Crystal record: K4ThSe4 (C2/m)

This crystal was built from K4ThO4 (C2/m) by replacing O by Se.

How was it computed?
HSE06: hybrid DFT (our DFT code), gave the structure
r2SCAN: meta-GGA DFT (our DFT code), relaxed for itself
SevenNet-l3i5+D3(BJ): machine-learned potential, relaxed for itself
mBEEF: meta-GGA DFT (VASP), at the HSE06 geometry

Computing times, on virtual CPUs of a shared AMD EPYC server
Method | k-points | One run
HSE06 (our DFT code) | 4×4×4 | 60 s on 4 CPUs
r2SCAN (our DFT code) | 6×6×6 | 2.8 min on 1 CPU
mBEEF (VASP) | 6×6×6 | not given
SCAN (VASP) | 6×6×6 | not given
HSE03 (our DFT code) | 4×4×4 | 82 s on 4 CPUs
SevenNet-l3i5+D3(BJ) | n/a | under 1 s on 1 CPU
One run is the wall time to compute the 9-atom cell from scratch, at fixed geometry with those k-points, plus any analysis of its bands, orbitals and charges, which differs between methods. Semilocal runs correct the energies, forces and stresses of HSE06 (our DFT code) and HSE03 (our DFT code) for a coarse k-mesh, and a single run's time leaves them out.

Spin-orbit coupling is left out of the properties listed below, though the crystal holds Th. mBEEF is a meta-GGA that was fitted to molecules, solids and adsorption together. mBEEF typically makes a semiconductor's gap 0.5 eV too narrow. The HSE06 k-mesh is coarse, which can put its gap about 0.05 eV off.

Where are the atoms?
Monoclinic, C2/m (No. 12), with a = 15.660 Å, b = 4.516 Å, c = 11.166 Å, β = 121.5°
Se 4i (0.1920, 0, 0.2611), 4i (0.4301, 0, 0.1041)
K 4i (0.7947, 0, 0.1709), 4i (0.3682, 0, 0.5985)
Th 2a (0, 0, 0)

Th has 6 Se at 2.90 to 3.00 Å.

What does the calculation predict?
Property | Method and value
Band gap (eV) | HSE06 gives 2.71, r2SCAN gives 2.27, mBEEF gives 2.14
Formation energy (eV/atom) | HSE06 gives −1.534, r2SCAN gives −1.621, SevenNet-l3i5+D3(BJ) gives −1.458
Volume per atom (Å³) | HSE06 gives 37.42, r2SCAN gives 37.26, SevenNet-l3i5+D3(BJ) gives 35.38
Bulk modulus (GPa) | HSE06 gives 19, r2SCAN gives 20, SevenNet-l3i5+D3(BJ) gives 22
Harmonic-mean electron mass (m_e) | HSE06 gives 0.472, r2SCAN gives 0.548, mBEEF gives 0.690
Shear modulus (GPa) | HSE06 gives 10, r2SCAN gives 10, SevenNet-l3i5+D3(BJ) gives 11
Debye temperature from elasticity (K) | HSE06 gives 166, r2SCAN gives 165, SevenNet-l3i5+D3(BJ) gives 175

In HSE06 the gap is nearly direct.

What is known of its stability?
At 0 K, PBEsol in our DFT code finds no imaginary vibration at the zone centre.